Monoclinic In4Ga2Te3Se3 from first principles

The starting structure is that of InSe (R3m), with 1/2 of the Se replaced by Te and 1/3 of the In replaced by Ga in one ordered arrangement.

VASP relaxed the cell in HSE06+D3, with PBE PAW potentials (Ga_d, Se, In_d, Te_GW), a 450 eV cutoff, Gaussian smearing of 0.02 eV, 25% exact exchange screened at 0.2 1/Å, Pulay mixing, and energies, forces and stresses corrected to twice the k-points along each axis by r2SCAN's change. A copy was also relaxed with r2SCAN+D3(BJ) (our DFT code) and the machine-learned potential PET-OMat-S+D3(BJ).

Computing times, on virtual CPUs of a shared AMD EPYC server
Method | k-points | One run
HSE06+D3 (VASP) | 3×2×3 | not given
r2SCAN+D3(BJ) (our DFT code) | 6×3×6 | 2 min on 4 CPUs
r2SCAN+rVV10 (our DFT code) | 6×3×6 | 57 s on 2 CPUs
HISS (our DFT code) | 4×2×4 | 2.6 min on 2 CPUs
PET-OMat-S+D3(BJ) | n/a | under 1 s on 1 CPU
One run is the wall time to compute the 12-atom cell from scratch, at fixed geometry with those k-points, plus any analysis of its bands, orbitals and charges, which differs between methods. Semilocal runs correct the energies, forces and stresses of HSE06+D3 (VASP) for a coarse k-mesh, and a single run's time leaves them out.

Spin-orbit coupling is left out of the properties listed below, though the crystal holds Te. HSE06+D3 (VASP): In tests on layered crystals, this functional mostly had a layer's own lattice within 1%, but put the layers 2 to 3% too far apart. The HSE06+D3 k-mesh is coarse, which can put its gap about 0.1 eV off.

Method | Band gap (eV) | Formation energy (eV/atom) | Volume per atom (Å³) | Bulk modulus (GPa)
HSE06+D3 | 0.97 | n/a | 31.21 | n/a
r2SCAN+D3(BJ) | 0.64 | −0.520 | 30.87 | n/a
PET-OMat-S+D3(BJ) | n/a | −0.376 | 30.36 | 27

In HSE06+D3 the gap is direct. All-electron LDA (VWN) in the program FLEUR disagrees on the band gap, giving 0.30 eV. Local-orbital LDA in the program SIESTA disagrees on the band gap, giving 0.31 eV.

At 0 K, PET-OMat-S+D3(BJ) finds no imaginary vibration in a supercell of 48 atoms.

Monoclinic, Cm (No. 8), with a = 20.931 Å, b = 4.082 Å, c = 9.829 Å, β = 116.9°
Ga 2a (0.9248, 0, 0.186), 2a (0.3286, 0, 0.670)
Se 2a (0.4474, 0, 0.356), 2a (0.7921, 0, 0.040), 2a (0.1188, 0, 0.711)
In 2a (0.9941, 0, 0.021), 2a (0.2631, 0, 0.844), 2a (0.5906, 0, 0.519), 2a (0.6639, 0, 0.345)
Te 2a (0.5868, 0, 0.027), 2a (0.9148, 0, 0.701), 2a (0.2597, 0, 0.370)